Relaxed structures: Ba2SrTaO6

In Ba2SrTaO6, one O atom in 24 (site 2 of 3) was replaced by F or Se. All runs used one cell of 40 atoms, in which the atoms and the lattice relaxed.

Ba2SrTaO6 (P21/c), relaxed in r2SCAN:
{"group": "P2_1/c", "cell": {"a": 6.158, "b": 6.146, "c": 10.569, "beta": 124.9}, "sites": [["Ba", "4e", 0.2602, 0.5254, 0.2511], ["O", "4e", 0.1989, 0.5199, 0.7782], ["O", "4e", 0.2941, 0.2014, 0.5411], ["O", "4e", 0.3512, 0.7488, 0.5466], ["Sr", "2a", 0, 0, 0], ["Ta", "2d", 0.5, 0, 0.5]]}

Ba2SrTaO6 (P21/c), relaxed in PBEsol:
{"group": "P2_1/c", "cell": {"a": 6.099, "b": 6.115, "c": 10.478, "beta": 124.84}, "sites": [["Ba", "4e", 0.2617, 0.0301, 0.7508], ["O", "4e", 0.1929, 0.0249, 0.2778], ["O", "4e", 0.2927, 0.6993, 0.0434], ["O", "4e", 0.3576, 0.2459, 0.0509], ["Sr", "2a", 0, 0, 0], ["Ta", "2d", 0.5, 0, 0.5]]}

Ba2SrTaO6 (P21/c), relaxed in HSEsol:
{"group": "P2_1/c", "cell": {"a": 6.055, "b": 6.125, "c": 10.455, "beta": 124.94}, "sites": [["Ba", "4e", 0.2601, 0.0346, 0.7497], ["O", "4e", 0.1975, 0.0265, 0.2776], ["O", "4e", 0.2835, 0.6924, 0.0397], ["O", "4e", 0.3597, 0.2431, 0.0477], ["Sr", "2a", 0, 0, 0], ["Ta", "2d", 0.5, 0, 0.5]]}

Ba2SrTaO6 (P21/c), relaxed in HSE06:
{"group": "P2_1/c", "cell": {"a": 6.099, "b": 6.2, "c": 10.57, "beta": 125.0}, "sites": [["Ba", "4e", 0.2584, 0.036, 0.7486], ["O", "4e", 0.2004, 0.0277, 0.2781], ["O", "4e", 0.2793, 0.6897, 0.037], ["O", "4e", 0.3605, 0.2436, 0.0465], ["Sr", "2a", 0, 0, 0], ["Ta", "2d", 0.5, 0, 0.5]]}

F substituting for O (site 2 of 3) in Ba2SrTaO6 (P21/c), 1 in 24, relaxed in r2SCAN:
40
Lattice="6.1503 6.1505 -0.0023 -6.1633 6.1635 0.0073 -6.0854 0.0099 8.6574" pbc="T T T"
Ta -3.076 3.07 0.025
Sr -6.175 6.155 0.075
O 1.551 1.835 0.309
O 1.531 8.003 0.336
O -4.273 4.627 0.404
O 1.889 4.627 0.374
O -2.574 2.905 1.941
O -2.62 9.106 1.924
Ba 0.077 3.259 2.143
Ba -3.019 6.336 2.089
Ba 2.977 6.298 2.14
Ba 0.031 9.3 2.123
O -0.388 6.085 2.378
O -6.71 6.155 2.473
O -4.55 4.954 3.901
O 1.59 4.959 4.031
O 1.205 7.739 3.993
O -5.052 7.785 3.99
Sr -3.065 3.106 4.32
Ta -5.995 6.07 4.296
Ta 0.032 6.153 4.336
Sr -3.051 9.242 4.329
O -1.527 7.364 4.637
O -1.141 4.573 4.657
O -7.318 4.679 4.758
F -7.749 7.425 4.778
O -5.619 6.345 6.212
O 0.457 6.248 6.283
Ba -6.181 2.872 6.517
Ba -2.925 6.004 6.523
Ba -6.114 9.119 6.494
Ba -9.195 5.959 6.558
O -3.517 3.242 6.716
O -3.479 9.36 6.74
O -7.985 7.678 8.268
O -1.817 7.682 8.264
O -7.624 10.453 8.333
O -7.643 4.323 8.358
Ta -3.007 3.077 8.627
Sr -6.074 6.156 8.6

F substituting for O (site 2 of 3) in Ba2SrTaO6 (P21/c), 1 in 24, relaxed in PBEsol:
40
Lattice="6.0898 6.1237 0.0012 -6.1042 6.1382 0.0056 -6.0228 0.0119 8.5899" pbc="T T T"
Ta -3.045 3.058 0.028
Sr -6.118 6.134 0.074
O 1.503 1.852 0.327
O -4.21 4.635 0.428
O 1.888 4.633 0.398
O 1.484 7.992 0.358
O -2.515 2.863 1.931
O -2.567 9.047 1.913
Ba 0.089 3.285 2.12
Ba -3.006 6.347 2.081
Ba 2.93 6.301 2.124
Ba 0.038 9.305 2.105
O -0.419 6.024 2.356
O -6.678 6.059 2.451
O -4.48 4.939 3.865
O 1.184 7.719 3.918
O -5.01 7.759 3.905
O 1.594 4.945 3.982
Sr -3.031 3.089 4.286
Ta -5.934 6.045 4.266
Ta 0.033 6.13 4.305
Sr -3.021 9.205 4.297
O -1.529 7.327 4.621
O -1.122 4.544 4.664
O -7.234 4.645 4.773
F -7.684 7.381 4.751
O 0.49 6.249 6.241
O -5.527 6.36 6.168
Ba -6.06 9.06 6.449
Ba -6.127 2.837 6.472
Ba -9.095 5.903 6.509
Ba -2.884 5.948 6.466
O -3.512 3.257 6.659
O -3.474 9.348 6.687
O -7.928 7.625 8.175
O -1.819 7.627 8.172
O -7.518 10.392 8.246
O -7.533 4.283 8.274
Sr -6.015 6.135 8.531
Ta -2.974 3.067 8.559

F substituting for O (site 2 of 3) in Ba2SrTaO6 (P21/c), 1 in 24, relaxed in HSEsol:
40
Lattice="6.077 6.104 0.0105 -6.0915 6.1185 0.0086 -6.0056 0.0206 8.5563" pbc="T T T"
Ta -3.048 3.054 0.034
Sr -6.1 6.111 0.08
O 1.508 1.847 0.31
O -4.204 4.609 0.425
O 1.877 4.606 0.377
O 1.486 7.962 0.366
O -2.518 2.847 1.925
O -2.596 9.034 1.911
Ba 0.09 3.261 2.116
Ba -2.993 6.322 2.082
Ba 2.923 6.275 2.108
Ba 0.038 9.254 2.099
O -0.397 6.007 2.351
O -6.651 6.107 2.45
O -4.506 4.911 3.84
O -4.981 7.728 3.929
O 1.188 7.689 3.926
O 1.587 4.928 3.987
Ta -5.935 6.023 4.248
Sr -3.028 3.085 4.272
Ta 0.042 6.112 4.289
Sr -3.005 9.183 4.294
O -1.128 4.544 4.634
O -1.507 7.315 4.59
F -7.648 7.374 4.746
O -7.22 4.653 4.764
O -5.505 6.361 6.136
O 0.465 6.215 6.222
Ba -6.036 9.057 6.429
Ba -6.11 2.83 6.457
Ba -9.079 5.887 6.486
Ba -2.864 5.949 6.45
O -3.489 3.275 6.64
O -3.441 9.3 6.677
O -7.911 7.611 8.155
O -1.811 7.611 8.179
O -7.498 10.364 8.244
O -7.524 4.275 8.252
Sr -6.002 6.123 8.497
Ta -9.04 9.176 8.531

F substituting for O (site 2 of 3) in Ba2SrTaO6 (P21/c), 1 in 24, relaxed in HSE06:
40
Lattice="6.1087 6.1795 -0.0063 -6.1307 6.2017 0.024 -6.0633 0.0234 8.6623" pbc="T T T"
Ta -3.065 3.095 0.039
Sr -6.139 6.198 0.088
O 1.494 1.899 0.284
O 1.471 8.092 0.333
O -4.212 4.678 0.418
O 1.913 4.673 0.373
O -2.561 2.885 1.946
O -2.629 9.133 1.936
Ba 0.073 3.322 2.13
Ba -3.006 6.423 2.115
Ba 2.933 6.377 2.136
Ba 0.023 9.403 2.102
O -0.393 6.063 2.386
O -6.685 6.13 2.491
O -4.507 5.021 3.93
O -5.061 7.836 3.983
O 1.152 7.8 3.971
O 1.607 5.028 4.061
Sr -3.061 3.133 4.323
Ta -5.971 6.107 4.307
Ta 0.028 6.195 4.338
Sr -3.044 9.301 4.343
O -1.559 7.376 4.617
O -1.125 4.599 4.682
O -7.25 4.702 4.81
F -7.751 7.445 4.776
O -5.588 6.432 6.217
O 0.436 6.321 6.282
Ba -6.157 2.863 6.546
Ba -2.904 6.009 6.522
Ba -6.095 9.154 6.524
Ba -9.154 5.954 6.568
O -3.503 3.315 6.722
O -3.474 9.44 6.755
O -8 7.711 8.288
O -1.868 7.709 8.274
O -7.572 4.31 8.383
O -7.553 10.475 8.372
Ta -3 3.103 8.625
Sr -6.06 6.203 8.611
